Relaxed structures: SnO2

Films of SnO2 with (100) faces were cut to different thicknesses. Each has the bulk's composition, and bare surfaces. The in-plane lattice was held at the bulk's, and all atoms relaxed.

The (100) surface of SnO2 (P42/mnm), 7.1 Å film, relaxed in PBEsol (GPAW):
9
Lattice="4.7617 0 0 0 3.2059 0 0 0 19.6069" pbc="T T F"
O 3.057 0 6.367
Sn 2.44 1.603 7.401
O 1.3 0 8.225
O 3.761 1.603 8.945
Sn 0 0 9.803
O 1.001 1.603 10.661
O 3.462 0 11.382
Sn 2.322 1.603 12.206
O 1.704 0 13.24
